Relaxed structures: SnGe5

Biaxial strain was applied to SnGe5 in the (001) plane. Positive strain is tensile. Indices refer to the conventional cell of the ordered crystal (P21/m). On the cubic axes of the simpler crystal in which Ge and Sn aren't told apart, (001) is of the type {111}. The atoms and the rest of the lattice relaxed, so that the only stress is the imposed one.

SnGe5 (P21/m), relaxed in r2SCAN (VASP):
{"group": "P2_1/m", "cell": {"a": 7.154, "b": 4.121, "c": 10.085, "beta": 90.1}, "sites": [["Ge", "2e", 0.0859, 0.75, 0.9648], ["Ge", "2e", 0.2658, 0.25, 0.3714], ["Ge", "2e", 0.2674, 0.25, 0.6147], ["Ge", "2e", 0.4192, 0.75, 0.0423], ["Ge", "2e", 0.4194, 0.75, 0.2882], ["Sn", "2e", 0.0859, 0.75, 0.7038]]}

SnGe5 (P21/m), relaxed in PBEsol (VASP):
{"group": "P2_1/m", "cell": {"a": 7.147, "b": 4.122, "c": 10.057, "beta": 90.11}, "sites": [["Ge", "2e", 0.0859, 0.75, 0.9653], ["Ge", "2e", 0.2659, 0.25, 0.3709], ["Ge", "2e", 0.2675, 0.25, 0.6147], ["Ge", "2e", 0.4191, 0.75, 0.2879], ["Ge", "2e", 0.4194, 0.75, 0.0417], ["Sn", "2e", 0.086, 0.75, 0.7037]]}

SnGe5 (P21/m), +0.5% biaxial strain in the (001) plane, relaxed in r2SCAN (VASP):
{"group": "P2_1/m", "cell": {"a": 7.189, "b": 4.142, "c": 10.06, "beta": 90.11}, "sites": [["Ge", "2e", 0.0858, 0.75, 0.9651], ["Ge", "2e", 0.2659, 0.25, 0.3712], ["Ge", "2e", 0.2673, 0.25, 0.6154], ["Ge", "2e", 0.4191, 0.75, 0.0417], ["Ge", "2e", 0.4192, 0.75, 0.2884], ["Sn", "2e", 0.0858, 0.75, 0.7033]]}

SnGe5 (P21/m), +0.5% biaxial strain in the (001) plane, relaxed in PBEsol (VASP):
{"group": "P2_1/m", "cell": {"a": 7.182, "b": 4.142, "c": 10.034, "beta": 90.11}, "sites": [["Ge", "2e", 0.0857, 0.75, 0.9654], ["Ge", "2e", 0.2661, 0.25, 0.3707], ["Ge", "2e", 0.2674, 0.25, 0.6153], ["Ge", "2e", 0.4189, 0.75, 0.2882], ["Ge", "2e", 0.4193, 0.75, 0.0413], ["Sn", "2e", 0.0858, 0.75, 0.7031]]}

SnGe5 (P21/m), +1% biaxial strain in the (001) plane, relaxed in r2SCAN (VASP):
{"group": "P2_1/m", "cell": {"a": 7.225, "b": 4.163, "c": 10.036, "beta": 90.13}, "sites": [["Ge", "2e", 0.0857, 0.75, 0.9655], ["Ge", "2e", 0.266, 0.25, 0.3711], ["Ge", "2e", 0.2672, 0.25, 0.616], ["Ge", "2e", 0.4191, 0.75, 0.2886], ["Ge", "2e", 0.4191, 0.75, 0.0413], ["Sn", "2e", 0.0856, 0.75, 0.7029]]}

SnGe5 (P21/m), +1% biaxial strain in the (001) plane, relaxed in PBEsol (VASP):
{"group": "P2_1/m", "cell": {"a": 7.218, "b": 4.163, "c": 10.011, "beta": 90.13}, "sites": [["Ge", "2e", 0.0855, 0.75, 0.9656], ["Ge", "2e", 0.2662, 0.25, 0.3706], ["Ge", "2e", 0.2673, 0.25, 0.6159], ["Ge", "2e", 0.4188, 0.75, 0.2885], ["Ge", "2e", 0.4191, 0.75, 0.0409], ["Sn", "2e", 0.0856, 0.75, 0.7025]]}

SnGe5 (P21/m), +1.5% biaxial strain in the (001) plane, relaxed in r2SCAN (VASP):
{"group": "P2_1/m", "cell": {"a": 7.261, "b": 4.183, "c": 10.017, "beta": 90.14}, "sites": [["Ge", "2e", 0.0856, 0.75, 0.9657], ["Ge", "2e", 0.2659, 0.25, 0.3709], ["Ge", "2e", 0.2672, 0.25, 0.6164], ["Ge", "2e", 0.419, 0.75, 0.2889], ["Ge", "2e", 0.4191, 0.75, 0.041], ["Sn", "2e", 0.0856, 0.75, 0.7024]]}

SnGe5 (P21/m), +1.5% biaxial strain in the (001) plane, relaxed in PBEsol (VASP):
{"group": "P2_1/m", "cell": {"a": 7.254, "b": 4.184, "c": 9.989, "beta": 90.16}, "sites": [["Ge", "2e", 0.0854, 0.75, 0.9658], ["Ge", "2e", 0.2664, 0.25, 0.3703], ["Ge", "2e", 0.2672, 0.25, 0.6164], ["Ge", "2e", 0.4187, 0.75, 0.2888], ["Ge", "2e", 0.419, 0.75, 0.0405], ["Sn", "2e", 0.0854, 0.75, 0.7019]]}

SnGe5 (P21/m), +1.5% biaxial strain in the (001) plane, other dimensions held, relaxed in r2SCAN (VASP):
{"group": "P2_1/m", "cell": {"a": 7.261, "b": 4.183, "c": 10.085, "beta": 90.1}, "sites": [["Ge", "2e", 0.0857, 0.75, 0.9654], ["Ge", "2e", 0.2658, 0.25, 0.3713], ["Ge", "2e", 0.2672, 0.25, 0.6161], ["Ge", "2e", 0.4191, 0.75, 0.2889], ["Ge", "2e", 0.4191, 0.75, 0.0414], ["Sn", "2e", 0.0857, 0.75, 0.7029]]}

SnGe5 (P21/m), +1.5% biaxial strain in the (001) plane, other dimensions held, relaxed in PBEsol (VASP):
{"group": "P2_1/m", "cell": {"a": 7.254, "b": 4.184, "c": 10.057, "beta": 90.11}, "sites": [["Ge", "2e", 0.0855, 0.75, 0.9655], ["Ge", "2e", 0.2662, 0.25, 0.3708], ["Ge", "2e", 0.2672, 0.25, 0.6161], ["Ge", "2e", 0.4189, 0.75, 0.2887], ["Ge", "2e", 0.4191, 0.75, 0.041], ["Sn", "2e", 0.0856, 0.75, 0.7025]]}
